Monoclinic NaLiH2S2 from first principles

The starting structure is a calculated one from the Open Quantum Materials Database.

We optimised the atoms and lattice with plane-wave PBEsol in Quantum ESPRESSO, keeping the symmetry. We then ran the hybrid HSE06 (VASP) on the result. For comparison we relaxed it with the machine-learned potential PET-OMAD-S.

Computing times, on virtual CPUs of a shared Intel Xeon server
Method | k-points | One run
PBEsol (Quantum ESPRESSO) | 6×6×4 | 92 s on 1 CPU
r2SCAN (VASP) | 6×6×4 | not given
MS-PBEl (VASP) | 6×6×4 | not given
B1WC (VASP) | 4×4×2 | not given
HSE06 (VASP) | 4×4×3 | not given
PET-OMAD-S | n/a | under 1 s on 1 CPU
One run is the wall time to compute the 6-atom cell from scratch, at fixed geometry with those k-points, plus any analysis of its bands, orbitals and charges, which differs between methods. Semilocal runs correct the energies, forces and stresses of HSE06 (VASP) for a coarse k-mesh, and a single run's time leaves them out.

The formation energy's elemental references include the S8 molecule. The HSE06 k-mesh is coarse, which can put its gap about 0.05 eV off.

The crystal is monoclinic (C2). Its primitive cell in JSON:
{"lattice_angstrom": [[2.8459, -2.8349, -0.052], [2.8459, 2.8349, -0.052], [-0.3566, 0.0, 6.6855]], "species": ["H", "H", "Li", "Na", "S", "S"], "fractional": [[0.615, 0.5094, 0.2548], [0.4906, 0.385, 0.7452], [0.9714, 0.0286, 0.5], [0.0153, 0.9847, 0.0], [0.9532, 0.5115, 0.2855], [0.4885, 0.0468, 0.7145]]}

Property | PBEsol | HSE06 | PET-OMAD-S
Band gap (eV) | 3.19 | 4.51 | n/a
Formation energy (eV/atom) | −0.749 | n/a | −0.742
Volume per atom (Å³) | 17.96 | n/a | 17.97
Bulk modulus (GPa) | n/a | n/a | 18
Harmonic-mean electron mass (m_e) | 0.443 | 0.450 | n/a
Harmonic-mean hole mass (m_e) | 1.55 | 1.64 | n/a

In PBEsol the gap is direct; the valence edge is mainly S p; the conduction edge is mainly Na s, S s and H s. MS-PBEl in the program VASP disagrees on the volume per atom, giving 19.68 Å³. Local-orbital LDA in the program SIESTA disagrees on the volume per atom, giving 16.49 Å³.

At 0 K, PET-OMAD-S finds no imaginary vibration in a supercell of 48 atoms.